Relaxed structures from a DFT study of interstitial Ni in HfO2 (P42/nmc)

They can include metastable forms and reference structures, such as a clean host or a free molecule. Learned potentials proposed many of the starting structures, and made any amorphous part.

A periodic cell (Hf20NiO40, charge +1, atomic moments summing to 1 μB), relaxed in r2SCAN:
61
Lattice="3.5764 7.1528 -5.2019 3.5764 7.1528 5.2019 7.1528 -3.5764 -5.2019" pbc="T T T"
O 9.796 2.73 -8.033
O 8.032 4.538 -7.536
Hf 6.293 4.391 -6.453
Hf 9.822 4.432 -6.505
O 6.421 6.247 -5.67
O 9.899 2.643 -5.471
O 13.405 9.776 -5.45
O 6.257 2.617 -5.409
O 9.812 6.196 -5.422
O 8.097 0.877 -4.91
O 8.065 4.372 -4.933
O 4.55 4.462 -4.933
O 11.589 8.014 -4.91
O 8.202 8.049 -4.773
Ni 6.254 8.088 -4.33
Hf 4.504 2.639 -3.933
Hf 8.028 2.62 -3.859
Hf 8.126 6.135 -3.931
Hf 4.357 6.157 -3.866
Hf 11.606 6.252 -3.867
Hf 11.632 9.794 -3.902
Hf 7.959 -0.859 -3.824
Hf 8.149 9.875 -3.775
O 6.26 6.474 -3.063
O 2.707 2.67 -2.913
O 6.252 10.031 -2.92
O 6.216 -0.869 -2.809
O 9.811 2.665 -2.85
O 6.262 2.768 -2.829
O 9.816 6.348 -2.832
O 9.919 9.846 -2.791
O 7.995 0.913 -2.292
O 4.538 0.962 -2.323
O 4.465 4.554 -2.323
O 8.035 4.56 -2.328
O 11.663 8.016 -2.297
O 8.117 11.657 -2.328
O 4.466 8.159 -2.243
O 8.04 8.24 -2.209
Hf 2.675 0.83 -1.592
Hf 6.247 4.379 -1.288
Hf 9.843 8.012 -1.3
Hf 6.274 11.585 -1.347
Hf 6.249 0.851 -1.207
Hf 2.69 4.38 -1.235
Hf 9.802 4.445 -1.231
Hf 6.249 8.033 -1.236
O 6.224 6.198 -0.394
O 2.643 2.534 -0.328
O 6.298 9.857 -0.282
O 6.286 2.675 -0.208
O 9.826 6.258 -0.225
O 4.443 4.408 0.266
O 8.07 4.43 0.264
O 4.51 8.044 0.318
O 8 8.003 0.312
O 0.744 0.856 0.4
Hf 4.406 6.221 1.242
Hf 8.067 6.204 1.29
O 6.236 6.397 2.156
O 4.376 8.098 2.884

A periodic cell (Hf20NiO40, charge -1, atomic moments summing to 0.8 μB), relaxed in r2SCAN:
61
Lattice="3.5764 7.1528 -5.2019 3.5764 7.1528 5.2019 7.1528 -3.5764 -5.2019" pbc="T T T"
O 9.591 2.703 -7.949
O 7.974 4.613 -7.527
Hf 6.246 4.447 -6.464
Hf 9.714 4.413 -6.489
O 6.137 2.641 -5.568
O 6.548 6.303 -5.646
O 9.961 2.672 -5.398
O 9.906 6.099 -5.38
O 13.322 9.764 -5.399
O 8.043 4.369 -4.951
O 8.403 8.047 -4.953
O 8.098 0.948 -4.888
O 4.532 4.539 -4.924
O 11.621 7.921 -4.893
Ni 5.986 7.683 -4.288
Hf 4.488 2.639 -4.015
Hf 11.497 9.783 -4.017
Hf 8.058 -0.907 -3.919
Hf 8.039 6.201 -3.935
Hf 7.884 9.701 -3.883
Hf 8.114 2.689 -3.771
Hf 11.57 6.183 -3.772
Hf 4.202 6.142 -3.723
O 6.238 2.997 -3.046
O 2.73 2.687 -2.941
O 6.203 6.139 -2.937
O 9.78 9.837 -2.949
O 6.196 10.185 -2.861
O 6.323 -0.895 -2.775
O 9.927 2.806 -2.818
O 9.767 6.315 -2.82
O 4.667 1.028 -2.402
O 8.03 1.124 -2.271
O 8.079 4.505 -2.297
O 4.33 4.578 -2.262
O 11.569 7.963 -2.291
O 7.968 8.1 -2.316
O 8.109 11.797 -2.3
O 4.407 7.928 -2.155
Hf 2.828 0.944 -1.521
Hf 6.204 4.419 -1.396
Hf 9.755 8.01 -1.335
Hf 6.296 11.62 -1.305
Hf 6.335 0.739 -1.205
Hf 9.827 4.442 -1.2
Hf 2.567 4.484 -1.238
Hf 6.209 7.976 -1.218
O 6.514 2.664 -0.443
O 6.422 9.838 -0.354
O 2.7 2.687 -0.323
O 6.261 6.172 -0.323
O 9.84 6.312 -0.222
O 8.017 7.982 0.247
O 4.566 4.348 0.293
O 8.139 4.482 0.32
O 4.682 8.022 0.436
O 0.523 0.84 0.476
Hf 4.53 6.135 1.259
Hf 8.13 6.235 1.318
O 6.302 6.486 2.213
O 4.478 8.259 3.077
